Relaxed structures: Pt3IrGe2Si2

Biaxial strain was applied to Pt3IrGe2Si2 in the (010) plane. Positive strain is tensile. Indices refer to the conventional cell of the ordered crystal (Pm). The atoms and the rest of the lattice relaxed, so that the only stress is the imposed one.

Pt3IrGe2Si2 (Pm), -1.5% biaxial strain in the (010) plane, relaxed in PBEsol (VASP):
{"group": "Pm", "cell": {"a": 5.505, "b": 3.696, "c": 5.937, "beta": 90.31}, "sites": [["Ge", "1a", 0.688, 0, 0.0936], ["Ge", "1b", 0.8255, 0.5, 0.5859], ["Ir", "1b", 0.0059, 0.5, 0.1943], ["Pt", "1a", 0.0091, 0, 0.8107], ["Pt", "1a", 0.492, 0, 0.6909], ["Pt", "1b", 0.4909, 0.5, 0.3067], ["Si", "1a", 0.1734, 0, 0.4053], ["Si", "1b", 0.3152, 0.5, 0.9126]]}

Pt3IrGe2Si2 (Pm), +1.5% biaxial strain in the (010) plane, relaxed in PBEsol (VASP):
{"group": "Pm", "cell": {"a": 5.672, "b": 3.56, "c": 6.118, "beta": 90.31}, "sites": [["Ge", "1a", 0.6925, 0, 0.0849], ["Ge", "1b", 0.8211, 0.5, 0.5769], ["Ir", "1b", 0.0107, 0.5, 0.1955], ["Pt", "1a", 0.0082, 0, 0.8086], ["Pt", "1a", 0.4863, 0, 0.6937], ["Pt", "1b", 0.4916, 0.5, 0.3069], ["Si", "1a", 0.1771, 0, 0.4128], ["Si", "1b", 0.3125, 0.5, 0.9208]]}

Pt3IrGe2Si2 (Pm), +3% biaxial strain in the (010) plane, relaxed in PBEsol (VASP):
{"group": "Pm", "cell": {"a": 5.756, "b": 3.493, "c": 6.208, "beta": 90.31}, "sites": [["Ge", "1a", 0.6951, 0, 0.0812], ["Ge", "1b", 0.8188, 0.5, 0.5728], ["Ir", "1b", 0.0133, 0.5, 0.1958], ["Pt", "1a", 0.0077, 0, 0.8068], ["Pt", "1a", 0.4833, 0, 0.6959], ["Pt", "1b", 0.4917, 0.5, 0.307], ["Si", "1a", 0.1789, 0, 0.416], ["Si", "1b", 0.3112, 0.5, 0.9244]]}

Pt3IrGe2Si2 (Pm), +3% biaxial strain in the (010) plane, other dimensions held, relaxed in PBEsol (VASP):
{"group": "Pm", "cell": {"a": 5.756, "b": 3.627, "c": 6.208, "beta": 90.31}, "sites": [["Ge", "1a", 0.6962, 0, 0.0871], ["Ge", "1b", 0.8194, 0.5, 0.5779], ["Ir", "1b", 0.0167, 0.5, 0.1975], ["Pt", "1a", 0.003, 0, 0.808], ["Pt", "1a", 0.4789, 0, 0.695], ["Pt", "1b", 0.4967, 0.5, 0.305], ["Si", "1a", 0.1803, 0, 0.4101], ["Si", "1b", 0.3089, 0.5, 0.9192]]}
